Relaxed structures: MgZnSi2O6

In MgZnSi2O6, every Si atom was replaced by Ti or Ge. Each began in the structure of MgZnSi2O6, and the atoms and the lattice relaxed within its symmetry.

MgZnTi2O6 (C2/c), relaxed in PBEsol (VASP):
{"group": "C2/c", "cell": {"a": 9.338, "b": 10.044, "c": 5.689, "beta": 113.62}, "sites": [["Mg", "4e", 0, 0.0927, 0.75], ["O", "8f", 0.1115, 0.2412, 0.6054], ["O", "8f", 0.1131, 0.4402, 0.9838], ["O", "8f", 0.1299, 0.0683, 0.1534], ["Ti", "8f", 0.1574, 0.4116, 0.705], ["Zn", "4e", 0, 0.1992, 0.25]]}

MgZnGe2O6 (C2/c), relaxed in r2SCAN (VASP):
{"group": "C2/c", "cell": {"a": 9.689, "b": 9.003, "c": 5.176, "beta": 102.18}, "sites": [["Ge", "8f", 0.1997, 0.4063, 0.2819], ["Mg", "4e", 0, 0.0925, 0.25], ["O", "8f", 0.1162, 0.0869, 0.6309], ["O", "8f", 0.1169, 0.2545, 0.116], ["O", "8f", 0.1394, 0.4321, 0.5853], ["Zn", "4e", 0, 0.2667, 0.75]]}

MgZnGe2O6 (C2/c), held on the lattice of MgZnSi2O6, relaxed in r2SCAN (VASP):
{"group": "C2/c", "cell": {"a": 9.679, "b": 9.072, "c": 5.281, "beta": 110.51}, "sites": [["Ge", "8f", 0.1923, 0.4113, 0.7526], ["Mg", "4e", 0, 0.0935, 0.75], ["O", "8f", 0.1172, 0.0785, 0.1418], ["O", "8f", 0.1216, 0.243, 0.6213], ["O", "8f", 0.1286, 0.4409, 0.0229], ["Zn", "4e", 0, 0.2394, 0.25]]}

MgZnGe2O6 (C2/c), held on the lattice of MgZnSi2O6, relaxed in PBEsol (VASP):
{"group": "C2/c", "cell": {"a": 9.684, "b": 9.121, "c": 5.301, "beta": 110.68}, "sites": [["Ge", "8f", 0.191, 0.4121, 0.7482], ["Mg", "4e", 0, 0.0946, 0.75], ["O", "8f", 0.1176, 0.0771, 0.1425], ["O", "8f", 0.1216, 0.2432, 0.6191], ["O", "8f", 0.1271, 0.4404, 0.0185], ["Zn", "4e", 0, 0.2363, 0.25]]}
